Relaxed structures: KYNb2O6

In KYNb2O6, every Y atom was replaced by Sc or Bi. Each began in the structure of KYNb2O6, and the atoms and the lattice relaxed within its symmetry.

KYNb2O6 (I-42m), unstable to distortion according to a learned potential, relaxed in LDA (SIESTA):
{"group": "I-42m", "cell": {"a": 5.501, "c": 8.008}, "sites": [["K", "2a", 0, 0, 0], ["Nb", "4d", 0, 0.5, 0.25], ["O", "4c", 0, 0.5, 0], ["O", "8i", 0.1865, 0.1865, 0.2735], ["Y", "2b", 0, 0, 0.5]]}

KScNb2O6 (I-42m), unstable to distortion according to a learned potential, relaxed in LDA (SIESTA):
{"group": "I-42m", "cell": {"a": 5.431, "c": 7.939}, "sites": [["K", "2a", 0, 0, 0], ["Nb", "4d", 0, 0.5, 0.25], ["O", "4c", 0, 0.5, 0], ["O", "8i", 0.1759, 0.1759, 0.2899], ["Sc", "2b", 0, 0, 0.5]]}

KBiNb2O6 (I-42m), unstable to distortion according to a learned potential, relaxed in LDA (SIESTA):
{"group": "I-42m", "cell": {"a": 5.612, "c": 8.019}, "sites": [["Bi", "2b", 0, 0, 0.5], ["K", "2a", 0, 0, 0], ["Nb", "4d", 0, 0.5, 0.25], ["O", "4c", 0, 0.5, 0], ["O", "8i", 0.2161, 0.2161, 0.2571]]}
